Relaxed structures: Pb3S2Se

One point defect at a time was put into Pb3S2Se: S vacancy; Se vacancy; Pb-on-Se antisite. The perfect cell has 30 atoms. Its lattice was held, and the atoms relaxed.

A neutral S vacancy in Pb3S2Se (Immm), 30-atom cell, relaxed in PBEsol:
29
Lattice="6.327 2.9889 -6.3317 6.327 2.9889 6.3317 8.436 -5.9779 0" pbc="T T T"
Pb 6.326 2.987 -6.325
S 12.657 -2.977 -4.241
S 8.466 2.924 -4.24
Pb 8.48 0.003 -4.141
Pb 12.668 0.018 -4.133
Pb 10.495 -2.992 -2.245
Pb 6.322 2.985 -2.187
S 6.372 -0.018 -2.119
S 14.763 0 -2.077
Pb 10.545 2.989 -2.149
S 10.61 -0.006 -2.036
Se 12.582 -2.987 -0.062
Se 8.436 -2.989 -0.017
Pb 4.218 0 -0.027
Pb 8.437 0.002 0.007
Pb 12.66 -0.008 0.033
Pb 16.866 0.008 0.033
Se 8.398 3.005 0.03
Se 12.692 2.973 0.03
S 10.542 -0.012 2.091
S 6.297 0.065 2.091
Pb 10.531 -3.007 2.198
Pb 14.719 -2.992 2.191
Pb 10.545 2.989 2.196
Pb 8.441 0.004 4.145
Pb 12.704 0.003 4.087
S 8.391 3.007 4.212
S 12.589 -2.983 4.296
Se 10.617 -0.002 6.269

A neutral Se vacancy in Pb3S2Se (Immm), 30-atom cell, relaxed in PBEsol:
{"group": "C2/m", "cell": {"a": 13.995, "b": 12.663, "c": 10.339, "beta": 119.39}, "sites": [["Pb", "2b", 0, 0.5, 0], ["Pb", "4g", 0, 0.1752, 0], ["Pb", "4i", 0.0957, 0, 0.3941], ["Pb", "4i", 0.1914, 0.5, 0.7845], ["Pb", "8j", 0.0987, 0.3298, 0.4028], ["Pb", "8j", 0.2006, 0.1716, 0.8007], ["S", "4h", 0, 0.1641, 0.5], ["S", "8j", 0.1003, 0.338, 0.8947], ["S", "8j", 0.1967, 0.1702, 0.3042], ["Se", "4i", 0.1082, 0, 0.9172], ["Se", "4i", 0.2017, 0.5, 0.3039]]}

A neutral Pb-on-Se antisite in Pb3S2Se (Immm), 30-atom cell, relaxed in PBEsol:
{"group": "C2/m", "cell": {"a": 13.995, "b": 12.663, "c": 10.339, "beta": 119.39}, "sites": [["Pb", "2b", 0, 0.5, 0], ["Pb", "2d", 0, 0.5, 0.5], ["Pb", "4g", 0, 0.1753, 0], ["Pb", "4i", 0.0966, 0, 0.4013], ["Pb", "4i", 0.2046, 0.5, 0.797], ["Pb", "8j", 0.1038, 0.3239, 0.4017], ["Pb", "8j", 0.1998, 0.1715, 0.8027], ["S", "4h", 0, 0.163, 0.5], ["S", "8j", 0.1015, 0.3335, 0.9042], ["S", "8j", 0.1998, 0.1641, 0.2993], ["Se", "4i", 0.099, 0, 0.8979], ["Se", "4i", 0.1987, 0.5, 0.3004]]}
